Computed properties of TiCo2Ag (P4/mmm)

This crystal was modelled from TiCo2Al (P4/mmm; itself made from TiCo3 by substitution) by replacing Al by Ag.

How was it computed?
VASP relaxed the cell in PBEsol, with PBE PAW potentials (Ti_sv, Co, Ag), a 450 eV cutoff, Gaussian smearing of 0.1 eV. That geometry also served for PBE (GPAW). A copy was also relaxed with the machine-learned potential MACE-MPA-0.

Computing times, on virtual CPUs of a shared server
Method | k-points | One run
PBEsol (VASP) | 10×10×13 | not given
PBE (GPAW) | 10×10×13 | 5.3 min on 2 CPUs
MACE-MPA-0 | n/a | under 1 s on 1 CPU
One run is the wall time to compute the 4-atom cell from scratch, at fixed geometry with those k-points, plus any analysis of its bands, orbitals and charges, which differs between methods.

The cell's proportions changed by 26% as it relaxed. Bulk TiCo2Ag was computed with parallel spins. At its relaxed geometry under PBEsol, the lower of two antiparallel starts ends about 30 meV per magnetic atom higher, and no other order was tried.

Where are the atoms?
The crystal is tetragonal (P4/mmm). Its primitive cell in JSON:
{"lattice_angstrom": [[0.0, 3.831, 0.0], [0.0, 0.0, 3.831], [3.4419, 0.0, 0.0]], "species": ["Ag", "Ti", "Co", "Co"], "fractional": [[0.5, 0.5, 0.0], [0.0, 0.0, 0.0], [0.5, 0.0, 0.5], [0.0, 0.5, 0.5]]}

What is known of its stability?
At 0 K, MACE-MPA-0 finds no imaginary vibration in a supercell of 64 atoms.

What does the calculation predict?
Property | PBEsol | MACE-MPA-0 | PBE
Formation energy (eV/atom) | −0.045 | 0.026 | n/a
Spin moment per atom (μB) | 0.20 | n/a | 0.21
Volume per atom (Å³) | 12.63 | 13.29 | n/a
Bulk modulus (GPa) | n/a | 172 | n/a

It has no band gap in PBEsol, and the states at the Fermi level are mainly Co d.